Computed properties of RuCuGa6 (P-6m2)

RuCuGa6 was built from IrCuAl6 (P-6m2; itself made from IrAl3 by substitution) by replacing Al by Ga, then replacing Ir by Ru.

The geometry is from PBEsol (VASP, 500 eV cutoff) under symmetry constraints. Values from the machine-learned potential PET-OMat-S follow a separate relaxation.

Computing times, on virtual CPUs of a shared server
Method | k-points | One run
PBEsol (VASP) | 9×9×4 | 3.8 min on 1 CPU
PET-OMat-S | n/a | under 1 s on 1 CPU
One run is the wall time to compute the 8-atom cell from scratch, at fixed geometry with those k-points, plus any analysis of its bands, orbitals and charges, which differs between methods.

A machine-learned potential finds that this structure, once disturbed, distorts and gains at least 107 meV per atom. The density of states is a broadened average over interpolated bands, and can be 20% or more from the value at the Fermi level itself. In a related crystal, the density of states at E_F still moved on a denser k-mesh.

The crystal is hexagonal (P-6m2). Its primitive cell in fractional coordinates:
a, b, c = 4.324, 4.324, 7.728 Å; α, β, γ = 90°, 90°, 120°
Ga 0.6667 0.3333 0
Ga 0.6667 0.3333 0.5
Ga 0 0 0.3257
Ga 0.3333 0.6667 0.8275
Ga 0.3333 0.6667 0.1725
Ga 0 0 0.6743
Cu 0 0 0
Ru 0.3333 0.6667 0.5

At 0 K, PET-OMat-S finds it unstable against strain.

Property | Method and value
Formation energy (eV/atom) | PBEsol gives −0.077, PET-OMat-S gives −0.054
Volume per atom (Å³) | PBEsol gives 15.64, PET-OMat-S gives 16.39
Density of states at E_F (states/eV per atom) | PBEsol gives 0.40

It has no band gap in PBEsol, and the states at the Fermi level are mainly Ru d, Ga p and Ga s.